Hf3ZrS6Se2 (Pm)

The starting structure is that of HfS2 (P-3m1), with 1/4 of the S replaced by Se and 1/4 of the Hf replaced by Zr in one ordered arrangement.

The geometry is from PBE+D3(BJ) (GPAW, 550 eV cutoff) under symmetry constraints. Single-point runs followed with the hybrid HSE06 (VASP).

Computing times, on virtual CPUs of a shared server
Method | k-points | One run
PBE+D3(BJ) (GPAW) | 4×7×2 | 4.1 min on 2 CPUs
r2SCAN+rVV10 (VASP) | 4×7×2 | not given
HSE06 (VASP) | 3×4×1 | not given
One run is the wall time to compute the 12-atom cell from scratch, at fixed geometry with those k-points, plus any analysis of its bands, orbitals and charges, which differs between methods.

The HSE06 k-mesh misses a band edge, which was reached by a step of 0.33 eV along the PBE+D3(BJ) bands. The formation energy's elemental references include the S8 molecule.

data_Hf3ZrS6Se2
_symmetry_space_group_name_H-M 'Pm'
_symmetry_Int_Tables_number 6
_cell_length_a 6.298
_cell_length_b 3.641
_cell_length_c 11.688
_cell_angle_alpha 90
_cell_angle_beta 90.49
_cell_angle_gamma 90
loop_
_atom_site_label
_atom_site_fract_x
_atom_site_fract_y
_atom_site_fract_z
S1 0.3287 0 0.8821
S2 0.1636 0.5 0.1289
S3 0.3362 0 0.3715
S4 0.6698 0 0.6186
S5 0.6662 0 0.1281
S6 0.8338 0.5 0.3703
Se1 0.1743 0.5 0.6347
Se2 0.8267 0.5 0.8659
Zr1 0.0018 0 0.493
Hf1 0.9985 0 0.0064
Hf2 0.4943 0.5 0.0059
Hf3 0.5061 0.5 0.4945

At 0 K, PBE+D3(BJ) finds no imaginary vibration at the zone centre.

Method | Band gap (eV) | Formation energy (eV/atom) | Volume per atom (Å³) | Bulk modulus (GPa)
PBE+D3(BJ) | 0.57 | −1.609 | 22.34 | 39
HSE06 | 1.31 | n/a | n/a | n/a

In PBE+D3(BJ) the gap is indirect; the valence edge is mainly S p and Se p; the conduction edge is mainly Hf d and Zr d. Local-orbital LDA in the program SIESTA disagrees on the band gap, giving 0.24 eV.